Crystal record: Pb2ScTaS6 (C2/m)

Pb2ScTaS6 was built from Pb2BiTaS6 (C2/m; itself made from Ba2BiSbO6 by substitution) by replacing Bi by Sc.

We optimised the atoms and lattice with plane-wave PBE in VASP, keeping the symmetry. We then ran the hybrid PBE0 (VASP) on the result. For comparison we relaxed it with the machine-learned potential SevenNet-l3i5.

Computing times, on virtual CPUs of a shared server
Method | k-points | One run
PBE (VASP) | 4×4×4 | 3.2 min on 1 CPU
PBE0 (VASP) | 2×2×2 | 8 min on 2 CPUs
SevenNet-l3i5 | n/a | under 1 s on 1 CPU
One run is the wall time to compute the 10-atom cell from scratch, at fixed geometry with those k-points, plus any analysis of its bands, orbitals and charges, which differs between methods.

A machine-learned potential finds that this structure, once disturbed, distorts and gains at least 7 meV per atom. In a related crystal, the harmonic-mean hole mass still moved on a denser k-mesh. The PBE0 k-mesh misses a band edge, which was reached by a step of 0.29 eV along the PBE bands. Spin-orbit coupling is left out of the properties listed below, though the crystal holds Pb. The formation energy's elemental references include the S8 molecule. In PBE, the valence edge lies off the points of symmetry and was only roughly located, which at times puts the hole mass 10% or more off.

The crystal is monoclinic (C2/m). Its primitive cell in POSCAR format:
Pb2ScTaS6
1.0
5.895 -3.4611 -0.0567
5.895 3.4611 -0.0567
-4.0157 0 5.7132
S Ta Pb Sc
6 1 2 1
Direct
0.6892 0.1943 0.6839
0.8057 0.3108 0.3161
0.3108 0.8057 0.3161
0.1943 0.6892 0.6839
0.2588 0.2588 0.156
0.7412 0.7412 0.844
0.5 0.5 0.5
0.7476 0.7476 0.2861
0.2524 0.2524 0.7139
0 0 0

Property | Method and value
Band gap (eV) | PBE gives 0.64, PBE0 gives 2.03
Formation energy (eV/atom) | PBE gives −0.939, SevenNet-l3i5 gives −0.963
Volume per atom (Å³) | PBE gives 23.16, SevenNet-l3i5 gives 23.19
Bulk modulus (GPa) | SevenNet-l3i5 gives 66
Harmonic-mean hole mass (m_e) | PBE gives 0.49

In PBE the gap is indirect; the valence edge is mainly S p; the conduction edge is mainly Ta d.

At 0 K, SevenNet-l3i5 finds it unstable, with imaginary vibration at the zone centre (down to 30i cm⁻¹).